Relaxed structures: FeZn2

Films of FeZn2 were cut with (001), (010) or (110) faces. Each has the bulk's composition, and bare surfaces. Indices refer to the conventional cell of the ordered crystal (Cmcm). On the hexagonal axes of the simpler crystal in which Fe and Zn aren't told apart, (001) is of the type {0001}, (010) is of the type {10-10} and (110) is of the type {21-30}. The in-plane lattice was held at the bulk's, and all atoms relaxed.

FeZn2 (Cmcm), spin-polarized, relaxed in PBEsol:
{"group": "Cmcm", "cell": {"a": 2.588, "b": 13.923, "c": 4.197}, "sites": [["Fe", "4c", 0, 0.0492, 0.75], ["Zn", "4c", 0, 0.2867, 0.25], ["Zn", "4c", 0, 0.3936, 0.75]]}

The (001) surface of FeZn2 (Cmcm), 12.6 Å film, spin-polarized, relaxed in PBEsol:
18
Lattice="7.0808 -0.0001 0 -0.4731 2.5448 0 0 0 23.4925" pbc="T T F"
Zn 3.984 0.741 6.263
Zn 1.291 1.556 6.369
Fe 5.966 2.425 6.615
Zn 2.711 1.82 8.536
Fe 0.679 0.126 8.574
Zn 5.345 0.994 8.616
Zn 3.916 0.728 10.701
Zn 1.246 1.548 10.675
Fe 5.953 2.423 10.71
Fe 0.655 0.122 12.782
Zn 5.362 0.997 12.817
Zn 2.692 1.817 12.791
Zn 1.263 1.551 14.876
Fe 5.928 2.418 14.918
Zn 3.897 0.724 14.957
Fe 0.642 0.119 16.877
Zn 5.317 0.988 17.123
Zn 2.624 1.804 17.23

The (001) surface of FeZn2 (Cmcm), 12.6 Å film, spin-polarized, relaxed in r2SCAN:
18
Lattice="7.1819 0.0021 0 -0.479 2.5769 0 0 0 23.4925" pbc="T T F"
Zn 3.97 0.738 6.23
Zn 1.306 1.576 6.336
Fe 6.015 2.451 6.536
Zn 2.753 1.845 8.517
Fe 0.664 0.123 8.554
Zn 5.375 0.999 8.581
Zn 3.948 0.734 10.697
Zn 1.279 1.571 10.673
Fe 6.034 2.455 10.689
Fe 0.669 0.124 12.804
Zn 5.424 1.008 12.82
Zn 2.755 1.845 12.795
Zn 1.328 1.58 14.912
Fe 6.039 2.456 14.938
Zn 3.949 0.734 14.975
Fe 0.688 0.128 16.957
Zn 5.397 1.003 17.157
Zn 2.732 1.841 17.263

The (010) surface of FeZn2 (Cmcm), 13.9 Å film, spin-polarized, relaxed in PBEsol:
12
Lattice="4.1971 0 0 0 2.5884 0 0 0 25.9011" pbc="T T F"
Zn 3.148 0 6.584
Zn 1.049 0 8.051
Fe 3.148 1.294 8.759
Fe 1.049 1.294 10.191
Zn 3.148 0 10.938
Zn 1.049 0 12.452
Zn 3.148 1.294 13.449
Zn 1.049 1.294 14.963
Fe 3.148 0 15.71
Fe 1.049 0 17.142
Zn 3.148 1.294 17.85
Zn 1.049 1.294 19.317

The (010) surface of FeZn2 (Cmcm), 13.9 Å film, spin-polarized, relaxed in r2SCAN (doubtful):
12
Lattice="4.2316 0 0 0 2.621 0 0 0 25.9011" pbc="T T F"
Zn 3.174 0 6.453
Zn 1.058 0 7.899
Fe 3.174 1.311 8.705
Fe 1.058 1.311 10.114
Zn 3.174 0 10.958
Zn 1.058 0 12.468
Zn 3.174 1.311 13.434
Zn 1.058 1.311 14.944
Fe 3.174 0 15.787
Fe 1.058 0 17.196
Zn 3.174 1.311 18.002
Zn 1.058 1.311 19.448

The (110) surface of FeZn2 (Cmcm), 10.2 Å film, spin-polarized, relaxed in PBEsol:
24
Lattice="4.1971 0 0 0 7.0808 0 0 0 22.6376" pbc="T T F"
Zn 3.148 1.304 6.575
Zn 1.049 2.732 6.767
Fe 1.049 0.399 7.68
Fe 3.148 6.18 7.746
Zn 3.148 3.624 8.018
Zn 1.049 4.989 8.27
Zn 3.148 0.996 9.204
Zn 1.049 2.39 9.345
Fe 3.148 5.515 10.042
Fe 1.049 6.847 9.988
Zn 3.148 3.056 10.803
Zn 1.049 4.466 10.967
Zn 3.148 0.25 11.671
Zn 1.049 1.659 11.835
Fe 3.148 4.949 12.649
Fe 1.049 6.282 12.596
Zn 3.148 2.326 13.292
Zn 1.049 3.72 13.434
Zn 3.148 6.807 14.367
Zn 1.049 1.092 14.619
Fe 1.049 5.616 14.892
Fe 3.148 4.317 14.957
Zn 3.148 1.984 15.871
Zn 1.049 3.411 16.063

The (110) surface of FeZn2 (Cmcm), 10.2 Å film, spin-polarized, relaxed in r2SCAN:
24
Lattice="4.2316 0 0 0 7.1819 0 0 0 22.6376" pbc="T T F"
Zn 3.174 1.357 6.521
Zn 1.058 2.772 6.704
Fe 1.058 0.374 7.622
Fe 3.174 6.23 7.642
Zn 3.174 3.646 7.932
Zn 1.058 5.029 8.275
Zn 3.174 0.985 9.149
Zn 1.058 2.42 9.315
Fe 3.174 5.589 10.031
Fe 1.058 6.948 10.021
Zn 3.174 3.045 10.775
Zn 1.058 4.48 10.967
Zn 3.174 0.302 11.671
Zn 1.058 1.738 11.862
Fe 3.174 5.017 12.616
Fe 1.058 6.376 12.607
Zn 3.174 2.362 13.322
Zn 1.058 3.798 13.489
Zn 3.174 6.936 14.363
Zn 1.058 1.137 14.706
Fe 3.174 4.409 15.016
Fe 1.058 5.735 14.996
Zn 3.174 2.011 15.934
Zn 1.058 3.426 16.116
